Relaxed structures: V6IrGa

One point defect at a time was put into V6IrGa: V vacancy; Ga vacancy; V-on-Ir antisite. The perfect cell has 32 atoms. Its lattice was held, and the atoms relaxed.

A neutral V vacancy in V6IrGa (Pm-3), 32-atom cell, relaxed in r2SCAN:
{"group": "Imm2", "cell": {"a": 9.502, "b": 9.502, "c": 9.502}, "sites": [["Ga", "4d", 0, 0.249, 0.9987], ["Ga", "4d", 0, 0.2528, 0.5014], ["Ir", "4c", 0.2473, 0.5, 0.7539], ["Ir", "4c", 0.2493, 0.5, 0.2501], ["V", "2a", 0, 0, 0.1274], ["V", "2a", 0, 0, 0.3755], ["V", "2a", 0, 0, 0.6269], ["V", "2a", 0, 0, 0.8726], ["V", "2b", 0, 0.5, 0.1143], ["V", "2b", 0, 0.5, 0.3718], ["V", "2b", 0, 0.5, 0.6383], ["V", "8e", 0.1247, 0.2531, 0.2482], ["V", "8e", 0.1283, 0.2498, 0.7504], ["V", "8e", 0.2467, 0.1253, 0.4985], ["V", "8e", 0.2494, 0.3778, 0.5009]]}

A neutral V vacancy in V6IrGa (Pm-3), 32-atom cell, relaxed in PBEsol:
{"group": "Imm2", "cell": {"a": 9.446, "b": 9.446, "c": 9.446}, "sites": [["Ga", "4d", 0, 0.2503, 0.9985], ["Ga", "4d", 0, 0.2523, 0.501], ["Ir", "4c", 0.2477, 0.5, 0.7535], ["Ir", "4c", 0.2496, 0.5, 0.2501], ["V", "2a", 0, 0, 0.1271], ["V", "2a", 0, 0, 0.3744], ["V", "2a", 0, 0, 0.6271], ["V", "2a", 0, 0, 0.8729], ["V", "2b", 0, 0.5, 0.1167], ["V", "2b", 0, 0.5, 0.3724], ["V", "2b", 0, 0.5, 0.638], ["V", "8e", 0.1253, 0.253, 0.2483], ["V", "8e", 0.128, 0.2499, 0.7502], ["V", "8e", 0.247, 0.1247, 0.4987], ["V", "8e", 0.2496, 0.3774, 0.5008]]}

A neutral Ga vacancy in V6IrGa (Pm-3), 32-atom cell, relaxed in r2SCAN:
{"group": "Im-3", "cell": {"a": 9.502}, "sites": [["Ga", "6b", 0, 0, 0.5], ["Ir", "8c", 0.25, 0.25, 0.25], ["V", "24g", 0, 0.2495, 0.1243], ["V", "24g", 0, 0.2506, 0.3726]]}

A neutral Ga vacancy in V6IrGa (Pm-3), 32-atom cell, relaxed in PBEsol:
{"group": "Im-3", "cell": {"a": 9.446}, "sites": [["Ga", "6b", 0, 0, 0.5], ["Ir", "8c", 0.25, 0.25, 0.25], ["V", "24g", 0, 0.2491, 0.1245], ["V", "24g", 0, 0.2507, 0.3724]]}

A neutral V-on-Ir antisite in V6IrGa (Pm-3), 32-atom cell, relaxed in r2SCAN:
{"group": "Im-3", "cell": {"a": 9.502}, "sites": [["Ga", "8c", 0.25, 0.25, 0.25], ["Ir", "6b", 0, 0, 0.5], ["V", "2a", 0, 0, 0], ["V", "24g", 0, 0.1242, 0.2481], ["V", "24g", 0, 0.3779, 0.2512]]}

A neutral V-on-Ir antisite in V6IrGa (Pm-3), 32-atom cell, relaxed in PBEsol:
{"group": "Im-3", "cell": {"a": 9.446}, "sites": [["Ga", "8c", 0.25, 0.25, 0.25], ["Ir", "6b", 0, 0, 0.5], ["V", "2a", 0, 0, 0], ["V", "24g", 0, 0.1233, 0.2484], ["V", "24g", 0, 0.3777, 0.2513]]}
